Relaxed structures: InGa2P2As

Hydrostatic pressure was applied to InGa2P2As. The atoms and the lattice relaxed at each pressure.

InGa2P2As (P3m1), relaxed in r2SCAN (VASP):
{"group": "P3m1", "cell": {"a": 4.001, "c": 9.89}, "sites": [["As", "1b", "1/3", "2/3", 0.0998], ["Ga", "1b", "1/3", "2/3", 0.3461], ["Ga", "1c", "2/3", "1/3", 0.6592], ["In", "1a", 0, 0, 0.9912], ["P", "1a", 0, 0, 0.7338], ["P", "1c", "2/3", "1/3", 0.42]]}

InGa2P2As (P3m1), relaxed in PBEsol (Quantum ESPRESSO):
{"group": "P3m1", "cell": {"a": 3.988, "c": 9.861}, "sites": [["As", "1b", "1/3", "2/3", 0.0997], ["Ga", "1b", "1/3", "2/3", 0.3467], ["Ga", "1c", "2/3", "1/3", 0.6596], ["In", "1a", 0, 0, 0.9904], ["P", "1a", 0, 0, 0.7336], ["P", "1c", "2/3", "1/3", 0.4201]]}

InGa2P2As (P3m1), relaxed in MS2 (GPAW):
{"group": "P3m1", "cell": {"a": 4.013, "c": 9.915}, "sites": [["As", "1b", "1/3", "2/3", 0.0984], ["Ga", "1b", "1/3", "2/3", 0.3452], ["Ga", "1c", "2/3", "1/3", 0.6599], ["In", "1a", 0, 0, 0.9918], ["P", "1a", 0, 0, 0.7351], ["P", "1c", "2/3", "1/3", 0.4196]]}

InGa2P2As (P3m1), relaxed in rev-vdW-DF2 (CP2K):
{"group": "P3m1", "cell": {"a": 4.044, "c": 10.011}, "sites": [["As", "1b", "1/3", "2/3", 0.0999], ["Ga", "1b", "1/3", "2/3", 0.3468], ["Ga", "1c", "2/3", "1/3", 0.6591], ["In", "1a", 0, 0, 0.9904], ["P", "1a", 0, 0, 0.7335], ["P", "1c", "2/3", "1/3", 0.4203]]}

InGa2P2As (P3m1), at 2 GPa, relaxed in r2SCAN (VASP):
{"group": "P3m1", "cell": {"a": 3.965, "c": 9.813}, "sites": [["As", "1b", "1/3", "2/3", 0.1004], ["Ga", "1b", "1/3", "2/3", 0.3465], ["Ga", "1c", "2/3", "1/3", 0.6592], ["In", "1a", 0, 0, 0.9906], ["P", "1a", 0, 0, 0.7334], ["P", "1c", "2/3", "1/3", 0.4199]]}

InGa2P2As (P3m1), at 2 GPa, relaxed in PBEsol (Quantum ESPRESSO):
{"group": "P3m1", "cell": {"a": 3.952, "c": 9.786}, "sites": [["As", "1b", "1/3", "2/3", 0.1003], ["Ga", "1b", "1/3", "2/3", 0.347], ["Ga", "1c", "2/3", "1/3", 0.6596], ["In", "1a", 0, 0, 0.9898], ["P", "1a", 0, 0, 0.7333], ["P", "1c", "2/3", "1/3", 0.42]]}

InGa2P2As (P3m1), at 2 GPa, relaxed in MS2 (GPAW):
{"group": "P3m1", "cell": {"a": 3.978, "c": 9.841}, "sites": [["As", "1b", "1/3", "2/3", 0.0989], ["Ga", "1b", "1/3", "2/3", 0.3455], ["Ga", "1c", "2/3", "1/3", 0.66], ["In", "1a", 0, 0, 0.9913], ["P", "1a", 0, 0, 0.7349], ["P", "1c", "2/3", "1/3", 0.4195]]}

InGa2P2As (P3m1), at 2 GPa, relaxed in rev-vdW-DF2 (CP2K):
{"group": "P3m1", "cell": {"a": 4.003, "c": 9.914}, "sites": [["As", "1b", "1/3", "2/3", 0.1006], ["Ga", "1b", "1/3", "2/3", 0.3477], ["Ga", "1c", "2/3", "1/3", 0.659], ["In", "1a", 0, 0, 0.9897], ["P", "1a", 0, 0, 0.7329], ["P", "1c", "2/3", "1/3", 0.4201]]}

InGa2P2As (P3m1), at 4 GPa, relaxed in r2SCAN (VASP):
{"group": "P3m1", "cell": {"a": 3.933, "c": 9.748}, "sites": [["As", "1b", "1/3", "2/3", 0.1009], ["Ga", "1b", "1/3", "2/3", 0.3469], ["Ga", "1c", "2/3", "1/3", 0.6592], ["In", "1a", 0, 0, 0.9901], ["P", "1a", 0, 0, 0.7331], ["P", "1c", "2/3", "1/3", 0.4199]]}

InGa2P2As (P3m1), at 4 GPa, relaxed in PBEsol (Quantum ESPRESSO):
{"group": "P3m1", "cell": {"a": 3.918, "c": 9.716}, "sites": [["As", "1b", "1/3", "2/3", 0.1009], ["Ga", "1b", "1/3", "2/3", 0.3474], ["Ga", "1c", "2/3", "1/3", 0.6595], ["In", "1a", 0, 0, 0.9892], ["P", "1a", 0, 0, 0.7329], ["P", "1c", "2/3", "1/3", 0.42]]}

InGa2P2As (P3m1), at 4 GPa, relaxed in MS2 (GPAW):
{"group": "P3m1", "cell": {"a": 3.947, "c": 9.776}, "sites": [["As", "1b", "1/3", "2/3", 0.0993], ["Ga", "1b", "1/3", "2/3", 0.3457], ["Ga", "1c", "2/3", "1/3", 0.66], ["In", "1a", 0, 0, 0.9908], ["P", "1a", 0, 0, 0.7347], ["P", "1c", "2/3", "1/3", 0.4195]]}

InGa2P2As (P3m1), at 4 GPa, relaxed in rev-vdW-DF2 (CP2K):
{"group": "P3m1", "cell": {"a": 3.967, "c": 9.831}, "sites": [["As", "1b", "1/3", "2/3", 0.1009], ["Ga", "1b", "1/3", "2/3", 0.3475], ["Ga", "1c", "2/3", "1/3", 0.6594], ["In", "1a", 0, 0, 0.9894], ["P", "1a", 0, 0, 0.7327], ["P", "1c", "2/3", "1/3", 0.4201]]}

InGa2P2As (P3m1), at 6 GPa, relaxed in r2SCAN (VASP):
{"group": "P3m1", "cell": {"a": 3.904, "c": 9.689}, "sites": [["As", "1b", "1/3", "2/3", 0.1014], ["Ga", "1b", "1/3", "2/3", 0.3471], ["Ga", "1c", "2/3", "1/3", 0.6591], ["In", "1a", 0, 0, 0.9895], ["P", "1a", 0, 0, 0.7329], ["P", "1c", "2/3", "1/3", 0.4199]]}

InGa2P2As (P3m1), at 6 GPa, relaxed in MS2 (GPAW):
{"group": "P3m1", "cell": {"a": 3.919, "c": 9.716}, "sites": [["As", "1b", "1/3", "2/3", 0.0997], ["Ga", "1b", "1/3", "2/3", 0.3459], ["Ga", "1c", "2/3", "1/3", 0.66], ["In", "1a", 0, 0, 0.9904], ["P", "1a", 0, 0, 0.7345], ["P", "1c", "2/3", "1/3", 0.4195]]}

InGa2P2As (P3m1), at 6 GPa, relaxed in rev-vdW-DF2 (CP2K):
{"group": "P3m1", "cell": {"a": 3.934, "c": 9.765}, "sites": [["As", "1b", "1/3", "2/3", 0.1014], ["Ga", "1b", "1/3", "2/3", 0.3479], ["Ga", "1c", "2/3", "1/3", 0.6595], ["In", "1a", 0, 0, 0.9887], ["P", "1a", 0, 0, 0.7323], ["P", "1c", "2/3", "1/3", 0.4202]]}
